Relaxed structures: SrPbRu2O6

In SrPbRu2O6, every Sr atom was replaced by Ca or Ba. Each began in the structure of SrPbRu2O6, and the atoms and the lattice relaxed within its symmetry.

CaPbRu2O6 (I-42m), held on the lattice of SrPbRu2O6, spin-polarized, relaxed in PBEsol (Quantum ESPRESSO):
{"group": "I-42m", "cell": {"a": 5.495, "c": 7.94}, "sites": [["Ca", "2b", 0, 0, 0.5], ["O", "4c", 0, 0.5, 0], ["O", "8i", 0.1893, 0.1893, 0.7414], ["Pb", "2a", 0, 0, 0], ["Ru", "4d", 0, 0.5, 0.25]]}
